Relaxed structures: Ru2N

Films of Ru2N with (11-20) faces were cut to different thicknesses. Each has the bulk's composition, and bare surfaces. The in-plane lattice was held at the bulk's, and all atoms relaxed.

The (11-20) surface of Ru2N (R-3m), 4.1 Å film, relaxed in PBEsol (VASP):
9
Lattice="5.2912 0.0013 0 -1.3998 4.4991 0 0 0 15.7197" pbc="T T F"
N -0.7 2.25 5.838
Ru 0.802 1.569 6.603
Ru 3.089 2.932 6.603
N 0 0 7.86
Ru 3.527 0.757 7.86
Ru 0.364 3.743 7.86
Ru 0.802 1.569 9.117
Ru 3.089 2.932 9.117
N -0.7 2.25 9.881

The (11-20) surface of Ru2N (R-3m), 5.4 Å film, relaxed in PBEsol (VASP):
12
Lattice="5.2912 0.0013 0 -1.3998 4.4991 0 0 0 17.0796" pbc="T T F"
N -0.7 2.25 5.516
Ru 0.699 1.785 6.568
Ru 3.193 2.716 6.568
N 0 0 7.068
Ru 3.689 0.599 7.951
Ru 0.203 3.902 7.951
Ru 0.903 1.652 9.129
Ru 2.989 2.848 9.129
N -0.7 2.25 10.012
Ru 3.893 0.466 10.512
Ru -0.001 4.034 10.512
N 0 0 11.564

The (11-20) surface of Ru2N (R-3m), 6.8 Å film, relaxed in PBEsol (VASP):
15
Lattice="5.2912 0.0013 0 -1.3998 4.4991 0 0 0 18.4394" pbc="T T F"
N -0.7 2.25 6.49
Ru 0.94 1.22 6.621
Ru 2.952 3.28 6.621
N 0 0 7.844
Ru 3.488 1.025 7.823
Ru 0.403 3.476 7.823
Ru 1.179 1.207 9.22
N -0.7 2.25 9.22
Ru 2.712 3.294 9.22
N 0 0 10.596
Ru 3.488 1.025 10.617
Ru 0.403 3.476 10.617
Ru 0.94 1.22 11.818
Ru 2.952 3.28 11.818
N -0.7 2.25 11.949
